Relaxed structures: In4Ga3As4Sb3

One point defect at a time was put into In4Ga3As4Sb3: In vacancy (next to 3 As and 1 Sb); Sb vacancy (site 2 of 3); As interstitial. The perfect cell has 42 atoms. Its lattice was held, and the atoms relaxed.

In4Ga3As4Sb3 (Cm), relaxed in r2SCAN:
{"group": "Cm", "cell": {"a": 7.497, "b": 4.328, "c": 24.959, "beta": 95.75}, "sites": [["As", "2a", 0.1377, 0, 0.4133], ["As", "2a", 0.2146, 0.5, 0.1439], ["As", "2a", 0.2915, 0, 0.8745], ["As", "2a", 0.4236, 0, 0.2709], ["Ga", "2a", 0.0389, 0, 0.1167], ["Ga", "2a", 0.2477, 0.5, 0.2433], ["Ga", "2a", 0.3246, 0, 0.9738], ["In", "2a", 0.1132, 0.5, 0.8395], ["In", "2a", 0.1729, 0, 0.5184], ["In", "2a", 0.3928, 0.5, 0.6784], ["In", "2a", 0.4589, 0, 0.3771], ["Sb", "2a", 0.0031, 0, 0.0092], ["Sb", "2a", 0.0751, 0.5, 0.7251], ["Sb", "2a", 0.3554, 0.5, 0.5657]]}

In4Ga3As4Sb3 (Cm), relaxed in PBEsol:
{"group": "Cm", "cell": {"a": 7.467, "b": 4.311, "c": 24.853, "beta": 95.75}, "sites": [["As", "2a", 0.1376, 0, 0.4132], ["As", "2a", 0.2146, 0.5, 0.1438], ["As", "2a", 0.2915, 0, 0.8744], ["As", "2a", 0.4236, 0, 0.2708], ["Ga", "2a", 0.0389, 0, 0.1168], ["Ga", "2a", 0.2478, 0.5, 0.2435], ["Ga", "2a", 0.3246, 0, 0.9738], ["In", "2a", 0.1131, 0.5, 0.8394], ["In", "2a", 0.1729, 0, 0.5185], ["In", "2a", 0.3928, 0.5, 0.6784], ["In", "2a", 0.4589, 0, 0.3771], ["Sb", "2a", 0.0031, 0, 0.0093], ["Sb", "2a", 0.0751, 0.5, 0.7252], ["Sb", "2a", 0.3554, 0.5, 0.5658]]}

In4Ga3As4Sb3 (Cm), relaxed in r2SCAN+rVV10:
{"group": "Cm", "cell": {"a": 7.459, "b": 4.307, "c": 24.859, "beta": 95.74}, "sites": [["As", "2a", 0.1376, 0, 0.4131], ["As", "2a", 0.2146, 0.5, 0.1438], ["As", "2a", 0.2916, 0, 0.8747], ["As", "2a", 0.4236, 0, 0.2707], ["Ga", "2a", 0.0389, 0, 0.1168], ["Ga", "2a", 0.2477, 0.5, 0.2433], ["Ga", "2a", 0.3247, 0, 0.9739], ["In", "2a", 0.1132, 0.5, 0.8396], ["In", "2a", 0.1728, 0, 0.5183], ["In", "2a", 0.3928, 0.5, 0.6784], ["In", "2a", 0.4588, 0, 0.3769], ["Sb", "2a", 0.0031, 0, 0.0093], ["Sb", "2a", 0.0751, 0.5, 0.7254], ["Sb", "2a", 0.3554, 0.5, 0.5658]]}

A neutral In vacancy (next to 3 As and 1 Sb) in In4Ga3As4Sb3 (Cm), 42-atom cell, relaxed in r2SCAN:
41
Lattice="-6.4924 -3.7484 0 -6.4924 3.7484 0 2.1641 -1.2495 -24.8338" pbc="T T T"
Sb -2.179 -1.257 -24.715
Sb -6.494 -1.233 -24.715
Sb -4.314 2.491 -24.713
Ga -2.17 -1.252 -22.026
Ga -6.493 -1.244 -22.026
Ga -4.324 2.497 -22.025
As -8.657 0 -21.327
As -4.328 0 -21.327
As -0.001 0 -21.34
Ga -8.656 -0.001 -18.851
Ga -4.327 0 -18.851
Ga 0 0 -18.858
As -4.328 -2.5 -18.154
As -6.492 1.249 -18.154
As -2.162 1.248 -18.148
In -4.327 -2.499 -15.487
In -6.491 1.249 -15.487
In -2.16 1.247 -15.477
As -2.162 -1.258 -14.583
As -6.484 -1.247 -14.583
As -4.331 2.5 -14.59
In -4.293 2.478 -11.953
In -6.525 -1.273 -11.942
In -2.16 -1.209 -11.942
Sb -8.658 0.014 -10.717
Sb -4.341 -0.006 -10.717
Sb 0.019 -0.011 -10.711
In -8.685 -0.635 -7.847
In -3.792 0.342 -7.847
In -0.528 0.305 -7.834
Sb -4.32 -2.475 -7.111
Sb -6.509 1.23 -7.111
Sb -2.162 1.248 -4.381
In -4.327 -2.496 -4.291
In -6.494 1.246 -4.291
As -6.531 -1.274 -3.238
As -2.162 -1.204 -3.238
As -4.289 2.476 -3.244
Ga -6.517 -1.264 -0.762
Ga -2.164 -1.221 -0.762
Ga -4.306 2.486 -0.766

A neutral In vacancy (next to 3 As and 1 Sb) in In4Ga3As4Sb3 (Cm), 42-atom cell, relaxed in PBEsol:
41
Lattice="-6.4666 -3.7335 0 -6.4666 3.7335 0 2.1555 -1.2445 -24.7281" pbc="T T T"
Sb -2.174 -1.255 -24.624
Sb -6.467 -1.223 -24.624
Sb -4.294 2.479 -24.623
Ga -6.467 -1.238 -21.935
Ga -2.161 -1.248 -21.935
Ga -4.307 2.487 -21.935
As -0.001 0 -21.261
As -8.622 -0.001 -21.245
As -4.31 0 -21.245
Ga -8.622 0 -18.761
Ga -4.311 0 -18.761
Ga -0.001 0 -18.77
As -4.312 -2.49 -18.077
As -6.466 1.245 -18.077
As -2.154 1.244 -18.072
In -4.313 -2.49 -15.415
In -6.467 1.246 -15.415
In -2.155 1.244 -15.408
As -2.157 -1.251 -14.509
As -6.462 -1.24 -14.509
As -4.315 2.491 -14.509
In -6.512 -1.272 -11.875
In -2.155 -1.191 -11.875
In -4.262 2.461 -11.875
Sb -8.622 0.027 -10.625
Sb -4.335 -0.014 -10.625
Sb 0.025 -0.014 -10.627
In -8.621 -0.646 -7.765
In -3.751 0.322 -7.765
In -0.555 0.321 -7.766
Sb -4.309 -2.49 -7.106
Sb -6.464 1.243 -7.106
Sb -2.158 1.246 -4.431
In -4.313 -2.488 -4.293
In -6.469 1.246 -4.293
As -6.509 -1.267 -3.259
As -2.157 -1.197 -3.259
As -4.272 2.466 -3.259
Ga -6.495 -1.261 -0.782
Ga -2.156 -1.212 -0.782
Ga -4.284 2.473 -0.781

A neutral Sb vacancy (site 2 of 3) in In4Ga3As4Sb3 (Cm), 42-atom cell, relaxed in r2SCAN:
41
Lattice="-6.4924 -3.7484 0 -6.4924 3.7484 0 2.1641 -1.2495 -24.8338" pbc="T T T"
Sb -6.493 -1.258 -24.661
Sb -2.157 -1.245 -24.661
Sb -4.331 2.5 -24.659
Ga -6.491 -1.251 -21.968
Ga -2.162 -1.25 -21.968
Ga -4.324 2.496 -21.968
As -8.654 -0.002 -21.277
As -4.325 -0.001 -21.277
As 0.004 -0.002 -21.278
Ga -8.653 -0.002 -18.793
Ga -4.324 -0.002 -18.793
Ga 0.004 -0.002 -18.793
As -4.324 -2.5 -18.092
As -6.489 1.246 -18.092
As -2.159 1.247 -18.084
In -4.322 -2.499 -15.431
In -6.489 1.244 -15.431
In -2.153 1.243 -15.42
As -2.157 -1.262 -14.515
As -6.478 -1.25 -14.515
As -4.327 2.498 -14.536
In -6.523 -1.28 -11.877
In -2.154 -1.208 -11.877
In -4.295 2.479 -11.907
Sb -8.661 0.005 -10.658
Sb -4.335 0.002 -10.658
Sb 0.023 -0.013 -10.64
In -8.741 -0.618 -7.802
In -0.5 0.289 -7.768
In -3.835 0.382 -7.802
Sb -4.318 -2.431 -7.06
Sb -6.546 1.206 -7.06
In -4.322 -2.491 -4.246
In -6.496 1.24 -4.246
In -2.158 1.246 -3.679
As -2.159 -1.316 -3.206
As -6.432 -1.221 -3.206
As -4.383 2.531 -3.228
Ga -2.162 -1.258 -0.719
Ga -6.484 -1.247 -0.719
Ga -4.336 2.503 -0.734

A neutral Sb vacancy (site 2 of 3) in In4Ga3As4Sb3 (Cm), 42-atom cell, relaxed in PBEsol:
41
Lattice="-6.4666 -3.7335 0 -6.4666 3.7335 0 2.1555 -1.2445 -24.7281" pbc="T T T"
Sb -6.467 -1.249 -24.568
Sb -2.152 -1.242 -24.568
Sb -4.314 2.491 -24.566
Ga -6.467 -1.243 -21.88
Ga -2.157 -1.245 -21.88
Ga -4.309 2.488 -21.88
As -8.622 -0.001 -21.193
As -4.31 0 -21.193
As 0.001 -0.001 -21.197
Ga -8.621 -0.001 -18.707
Ga -4.31 -0.001 -18.707
Ga 0.001 -0.001 -18.709
As -4.309 -2.49 -18.015
As -6.465 1.244 -18.015
As -2.154 1.244 -18.009
In -4.309 -2.49 -15.362
In -6.465 1.244 -15.362
In -2.151 1.242 -15.353
As -4.313 2.49 -14.454
As -2.154 -1.254 -14.447
As -6.458 -1.242 -14.447
In -6.524 -1.271 -11.819
In -2.161 -1.182 -11.819
In -4.265 2.462 -11.829
Sb -8.635 0.03 -10.562
Sb -4.343 -0.004 -10.562
Sb 0.016 -0.009 -10.564
In -8.644 -0.64 -7.718
In -3.768 0.339 -7.718
In -0.522 0.301 -7.709
Sb -4.294 -2.47 -7.053
Sb -6.475 1.22 -7.053
In -4.308 -2.486 -4.246
In -6.468 1.241 -4.246
In -2.153 1.243 -3.74
As -2.153 -1.31 -3.221
As -6.409 -1.214 -3.221
As -4.367 2.521 -3.227
Ga -6.465 -1.244 -0.737
Ga -2.155 -1.246 -0.737
Ga -4.314 2.491 -0.742

A neutral As interstitial in In4Ga3As4Sb3 (Cm), 42-atom cell, relaxed in r2SCAN (doubtful: the cell, or its vacuum, may be too small for this result):
43
Lattice="-6.4924 -3.7484 0 -6.4924 3.7484 0 2.1641 -1.2495 -24.8338" pbc="T T T"
Sb -2.098 -1.452 -24.529
Sb -6.452 -1.402 -24.534
Sb -4.314 2.341 -24.532
Ga -6.328 -1.38 -21.881
Ga -1.992 -1.41 -21.875
Ga -4.184 2.362 -21.88
As -8.483 -0.147 -21.201
As -4.145 -0.137 -21.219
As 0.173 -0.132 -21.207
Ga -6.249 -3.871 -18.754
Ga -4.08 -0.121 -18.762
Ga -8.41 -0.128 -18.747
As -8.393 -2.627 -18.074
As -4.063 -2.612 -18.088
As -6.229 1.132 -18.074
In -8.26 -2.599 -15.454
In -3.936 -2.571 -15.47
In -6.111 1.175 -15.446
As -10.406 -1.318 -14.601
As -6.093 -1.329 -14.577
As -1.77 -1.34 -14.522
In -5.996 -1.412 -11.97
In -10.243 -1.251 -12
In -1.565 -1.348 -11.907
Sb -3.811 -0.027 -10.662
Sb -5.884 -3.861 -10.514
Sb -8.05 -0.113 -10.454
In -8.139 -2.75 -8.814
In -3.551 -2.252 -8.653
In -5.941 1.069 -8.644
Sb -1.118 -1.214 -6.742
Sb -5.161 -3.391 -6.497
Sb -9.583 -1.751 -6.467
As -4.778 -0.031 -6.419
In -6.354 0.999 -4.202
In -4.373 -2.723 -3.777
In -2.224 1.101 -3.796
As -2.094 -1.485 -3.159
As -6.519 -1.401 -3.022
As -4.392 2.286 -2.891
Ga -8.611 2.316 -0.671
Ga -6.467 -1.4 -0.568
Ga -4.319 2.308 -0.467

A neutral As interstitial in In4Ga3As4Sb3 (Cm), 42-atom cell, relaxed in PBEsol (doubtful: the cell, or its vacuum, may be too small for this result):
43
Lattice="-6.4666 -3.7335 0 -6.4666 3.7335 0 2.1555 -1.2445 -24.7281" pbc="T T T"
Sb -2.081 -1.457 -24.44
Sb -6.422 -1.402 -24.444
Sb -4.293 2.322 -24.443
Ga -6.293 -1.374 -21.794
Ga -1.972 -1.403 -21.787
Ga -4.155 2.353 -21.794
As -8.44 -0.146 -21.115
As -4.119 -0.135 -21.137
As 0.182 -0.131 -21.124
Ga -6.215 -3.853 -18.667
Ga -8.368 -0.124 -18.658
Ga -4.056 -0.116 -18.677
As -8.354 -2.614 -17.996
As -4.04 -2.597 -18.008
As -6.198 1.131 -17.992
In -8.224 -2.582 -15.377
In -3.918 -2.545 -15.392
In -6.091 1.185 -15.365
As -10.364 -1.3 -14.533
As -6.072 -1.312 -14.503
As -1.764 -1.321 -14.432
In -6.008 -1.414 -11.898
In -10.203 -1.213 -11.936
In -1.566 -1.323 -11.814
Sb -3.835 -0.006 -10.61
Sb -5.855 -3.837 -10.398
Sb -8.036 -0.1 -10.356
In -8.124 -2.743 -8.775
In -3.568 -2.22 -8.611
In -5.915 1.091 -8.569
Sb -1.215 -1.22 -6.654
Sb -5.219 -3.386 -6.488
Sb -9.57 -1.726 -6.457
As -4.722 -0.102 -6.406
In -6.292 0.974 -4.23
In -4.332 -2.723 -3.804
In -2.187 1.073 -3.822
As -2.052 -1.504 -3.185
As -6.472 -1.408 -3.034
As -4.348 2.262 -2.913
Ga -8.571 2.299 -0.698
Ga -6.434 -1.404 -0.582
Ga -4.294 2.29 -0.485

A neutral As interstitial in In4Ga3As4Sb3 (Cm), 42-atom cell, relaxed in r2SCAN+rVV10 (doubtful: the cell, or its vacuum, may be too small for this result):
43
Lattice="-6.4599 -3.7296 0 -6.4599 3.7296 0 2.1533 -1.2432 -24.7341" pbc="T T T"
Sb -6.424 -1.39 -24.437
Sb -2.089 -1.444 -24.433
Sb -4.297 2.331 -24.435
Ga -6.297 -1.371 -21.794
Ga -1.982 -1.403 -21.788
Ga -4.164 2.351 -21.792
As -8.442 -0.147 -21.118
As -4.125 -0.135 -21.138
As 0.17 -0.13 -21.125
Ga -6.219 -3.852 -18.678
Ga -8.37 -0.129 -18.67
Ga -4.062 -0.121 -18.687
As -8.354 -2.616 -18.004
As -4.045 -2.6 -18.018
As -6.201 1.125 -18.003
In -8.218 -2.589 -15.392
In -3.915 -2.558 -15.409
In -6.082 1.17 -15.384
As -10.355 -1.313 -14.542
As -6.062 -1.323 -14.518
As -1.761 -1.334 -14.454
In -10.172 -1.25 -11.952
In -5.943 -1.415 -11.923
In -1.545 -1.347 -11.849
Sb -3.779 -0.031 -10.601
Sb -5.832 -3.847 -10.453
Sb -7.989 -0.123 -10.405
In -8.08 -2.736 -8.761
In -3.553 -2.294 -8.646
In -5.902 1.068 -8.592
Sb -1.167 -1.225 -6.71
Sb -5.192 -3.344 -6.471
Sb -9.535 -1.689 -6.449
As -4.731 -0.025 -6.382
In -6.321 0.992 -4.199
In -4.349 -2.708 -3.765
In -2.212 1.101 -3.796
As -2.078 -1.476 -3.158
As -6.486 -1.39 -3.01
As -4.373 2.273 -2.883
Ga -8.57 2.307 -0.678
Ga -6.438 -1.39 -0.566
Ga -4.301 2.299 -0.465
